Relaxed structures: CSi3

Biaxial strain was applied to CSi3 in the (0001) plane. Positive strain is tensile. The atoms and the rest of the lattice relaxed, so that the only stress is the imposed one.

CSi3 (P3m1), -1.2% biaxial strain in the (0001) plane, relaxed in r2SCAN (VASP):
{"group": "P3m1", "cell": {"a": 3.376, "c": 11.715}, "sites": [["C", "1b", "1/3", "2/3", 0.1971], ["C", "1c", "2/3", "1/3", 0.9858], ["Si", "1b", "1/3", "2/3", 0.0344], ["Si", "1b", "1/3", "2/3", 0.5356], ["Si", "1b", "1/3", "2/3", 0.7326], ["Si", "1c", "2/3", "1/3", 0.2457], ["Si", "1c", "2/3", "1/3", 0.4461], ["Si", "1c", "2/3", "1/3", 0.8227]]}

CSi3 (P3m1), -1.2% biaxial strain in the (0001) plane, relaxed in PBE (VASP):
{"group": "P3m1", "cell": {"a": 3.39, "c": 11.786}, "sites": [["C", "1b", "1/3", "2/3", 0.1969], ["C", "1c", "2/3", "1/3", 0.9865], ["Si", "1b", "1/3", "2/3", 0.0344], ["Si", "1b", "1/3", "2/3", 0.5359], ["Si", "1b", "1/3", "2/3", 0.7326], ["Si", "1c", "2/3", "1/3", 0.2448], ["Si", "1c", "2/3", "1/3", 0.4451], ["Si", "1c", "2/3", "1/3", 0.8238]]}

CSi3 (P3m1), +1.2% biaxial strain in the (0001) plane, relaxed in r2SCAN (VASP):
{"group": "P3m1", "cell": {"a": 3.458, "c": 11.616}, "sites": [["C", "1b", "1/3", "2/3", 0.1978], ["C", "1c", "2/3", "1/3", 0.9854], ["Si", "1b", "1/3", "2/3", 0.034], ["Si", "1b", "1/3", "2/3", 0.534], ["Si", "1b", "1/3", "2/3", 0.7336], ["Si", "1c", "2/3", "1/3", 0.246], ["Si", "1c", "2/3", "1/3", 0.4486], ["Si", "1c", "2/3", "1/3", 0.8206]]}

CSi3 (P3m1), +1.2% biaxial strain in the (0001) plane, relaxed in PBE (VASP):
{"group": "P3m1", "cell": {"a": 3.472, "c": 11.668}, "sites": [["C", "1b", "1/3", "2/3", 0.1978], ["C", "1c", "2/3", "1/3", 0.9861], ["Si", "1b", "1/3", "2/3", 0.0338], ["Si", "1b", "1/3", "2/3", 0.5341], ["Si", "1b", "1/3", "2/3", 0.7338], ["Si", "1c", "2/3", "1/3", 0.2452], ["Si", "1c", "2/3", "1/3", 0.448], ["Si", "1c", "2/3", "1/3", 0.8213]]}

CSi3 (P3m1), +2.4% biaxial strain in the (0001) plane, relaxed in r2SCAN (VASP):
{"group": "P3m1", "cell": {"a": 3.499, "c": 11.576}, "sites": [["C", "1b", "1/3", "2/3", 0.1981], ["C", "1c", "2/3", "1/3", 0.9851], ["Si", "1b", "1/3", "2/3", 0.0339], ["Si", "1b", "1/3", "2/3", 0.5332], ["Si", "1b", "1/3", "2/3", 0.734], ["Si", "1c", "2/3", "1/3", 0.2464], ["Si", "1c", "2/3", "1/3", 0.4498], ["Si", "1c", "2/3", "1/3", 0.8194]]}

CSi3 (P3m1), +2.4% biaxial strain in the (0001) plane, relaxed in PBE (VASP):
{"group": "P3m1", "cell": {"a": 3.513, "c": 11.625}, "sites": [["C", "1b", "1/3", "2/3", 0.1981], ["C", "1c", "2/3", "1/3", 0.9858], ["Si", "1b", "1/3", "2/3", 0.0337], ["Si", "1b", "1/3", "2/3", 0.5334], ["Si", "1b", "1/3", "2/3", 0.7342], ["Si", "1c", "2/3", "1/3", 0.2454], ["Si", "1c", "2/3", "1/3", 0.4491], ["Si", "1c", "2/3", "1/3", 0.8203]]}

CSi3 (P3m1), +2.4% biaxial strain in the (0001) plane, other dimensions held, relaxed in r2SCAN (VASP):
{"group": "P3m1", "cell": {"a": 3.499, "c": 11.662}, "sites": [["C", "1b", "1/3", "2/3", 0.1977], ["C", "1c", "2/3", "1/3", 0.9848], ["Si", "1b", "1/3", "2/3", 0.034], ["Si", "1b", "1/3", "2/3", 0.5335], ["Si", "1b", "1/3", "2/3", 0.7341], ["Si", "1c", "2/3", "1/3", 0.2465], ["Si", "1c", "2/3", "1/3", 0.4497], ["Si", "1c", "2/3", "1/3", 0.8196]]}

CSi3 (P3m1), +2.4% biaxial strain in the (0001) plane, other dimensions held, relaxed in PBE (VASP):
{"group": "P3m1", "cell": {"a": 3.513, "c": 11.719}, "sites": [["C", "1b", "1/3", "2/3", 0.1976], ["C", "1c", "2/3", "1/3", 0.9855], ["Si", "1b", "1/3", "2/3", 0.0338], ["Si", "1b", "1/3", "2/3", 0.5337], ["Si", "1b", "1/3", "2/3", 0.7343], ["Si", "1c", "2/3", "1/3", 0.2455], ["Si", "1c", "2/3", "1/3", 0.4491], ["Si", "1c", "2/3", "1/3", 0.8206]]}
